Relaxed structures: WTi3Se5TeS2

Shear strain was applied to WTi3Se5TeS2 between [1-100] and [0001]. The strain is the decrease of the right angle between them, in hundredths of a radian. Indices refer to the conventional cell of the ordered crystal (P3m1). Only the atoms relaxed in the strained cells.

WTi3Se5TeS2 (P3m1), +1.5% shear strain between [1-100] and [0001], relaxed in rVV10:
{"group": "Cm", "cell": {"a": 6.001, "b": 3.465, "c": 25.833, "beta": 90.86}, "sites": [["S", "2a", 0.3393, 0, 0.4416], ["S", "2a", 0.4941, 0.5, 0.0582], ["Se", "2a", 0.0021, 0, 0.6883], ["Se", "2a", 0.331, 0, 0.8114], ["Se", "2a", 0.3317, 0, 0.3193], ["Se", "2a", 0.3378, 0, 0.9384], ["Se", "2a", 0.4963, 0.5, 0.5613], ["Te", "2a", 0.0014, 0, 0.1877], ["Ti", "2a", 0.0011, 0, 0.8748], ["Ti", "2a", 0.3303, 0, 0.11], ["Ti", "2a", 0.3325, 0, 0.6249], ["W", "2a", 0.0024, 0, 0.3841]]}
